Relaxed structures: PtNi6Cu

In PtNi6Cu, a fraction x of the Pt atoms was replaced by Al. Every composition used one cell of 16 atoms with 2 of these sites, and the atoms and the lattice relaxed.

AlPtNi12Cu2 (I4/mmm), spin-polarized, relaxed in PBEsol:
{"group": "I4/mmm", "cell": {"a": 4.994, "c": 14.012}, "sites": [["Al", "2a", 0, 0, 0], ["Cu", "4e", 0, 0, 0.2498], ["Ni", "4c", 0, 0.5, 0], ["Ni", "4d", 0, 0.5, 0.25], ["Ni", "16m", 0.2482, 0.2482, 0.1275], ["Pt", "2b", 0, 0, 0.5]]}

AlNi6Cu (P4/mmm), spin-polarized, relaxed in r2SCAN:
{"group": "P4/mmm", "cell": {"a": 3.51, "c": 7.042}, "sites": [["Al", "1c", 0.5, 0.5, 0], ["Cu", "1d", 0.5, 0.5, 0.5], ["Ni", "1a", 0, 0, 0], ["Ni", "1b", 0, 0, 0.5], ["Ni", "4i", 0, 0.5, 0.2515]]}
